Tetragonal Rh5Ni from first principles

This crystal was built from Rh5Pt (P4/mmm) by replacing Pt by Ni.

How was it computed?
r2SCAN: meta-GGA DFT (our DFT code), gave the structure
HSE06: hybrid DFT (our DFT code), relaxed for itself
PBEsol: plane-wave DFT (our DFT code), relaxed for itself

Computing times, on virtual CPUs of a shared AMD EPYC server
Method | k-points | One run
r2SCAN (our DFT code) | 13×13×3 | 35 s on 1 CPU
r2SCAN (VASP) | 13×13×3 | not given
PBEsol (our DFT code) | 13×13×3 | 26 s on 1 CPU
r2SCAN-L (VASP) | 13×13×3 | not given
r2SCAN (our DFT code, second run) | 13×13×3 | 23 s on 1 CPU
HSE06 (our DFT code) | 11×11×3 | 33 s on 4 CPUs
PBEsol+DMFT (w2dynamics) | 18×18×4 | not given
One run is the wall time to compute the 6-atom cell from scratch, at fixed geometry with those k-points, plus any analysis of its bands, orbitals and charges, which differs between methods. DMFT's k-points and times are for primitive cells, which can have fewer atoms, and one run covers its bands and all the iterations of its loop.

The properties listed below are for a state with no moment on Ni. HSE06 tends to make a metal's bands too wide and its moments too large, so a GGA is often nearer to measurement. The density of states is a broadened average over interpolated bands, and can be 20% or more from the value at the Fermi level itself.

Where are the atoms?
data_Rh5Ni
_symmetry_space_group_name_H-M 'P4/mmm'
_symmetry_Int_Tables_number 123
_cell_length_a 2.679
_cell_length_b 2.679
_cell_length_c 11.037
_cell_angle_alpha 90
_cell_angle_beta 90
_cell_angle_gamma 90
loop_
_atom_site_label
_atom_site_fract_x
_atom_site_fract_y
_atom_site_fract_z
Rh1 0 0 0
Rh2 0 0 0.3448
Rh3 0.5 0.5 0.1729
Ni1 0.5 0.5 0.5

What does the calculation predict?
Formation energy (eV/atom): r2SCAN gives 0.026, HSE06 gives 0.052, PBEsol gives 0.022
Volume per atom (Å³): r2SCAN gives 13.20, HSE06 gives 13.03, PBEsol gives 13.02
Bulk modulus (GPa): HSE06 gives 278, PBEsol gives 284
Density of states at E_F (states/eV per atom): r2SCAN gives 1.34, HSE06 gives 0.84, PBEsol gives 1.45
Shear modulus (GPa): HSE06 gives 161, PBEsol gives 157
Debye temperature from elasticity (K): HSE06 gives 511, PBEsol gives 506

It has no band gap in r2SCAN, and the states at the Fermi level are mainly Rh d. It has none in HSE06 either. Dynamical mean-field theory (PBEsol+DMFT in w2dynamics; U = 8.5 eV and J = 0.93 eV on Ni d; U = 4.5 eV and J = 0.67 eV on Rh d) describes the paramagnet at 600 K. Such results depend on U and J. The paramagnet is a Fermi liquid. It has a mass enhancement of 1.4 and no large unscreened d moment.

What is known of its stability?
At 0 K, r2SCAN finds no imaginary vibration at the zone centre. In r2SCAN it is unstable against its elements.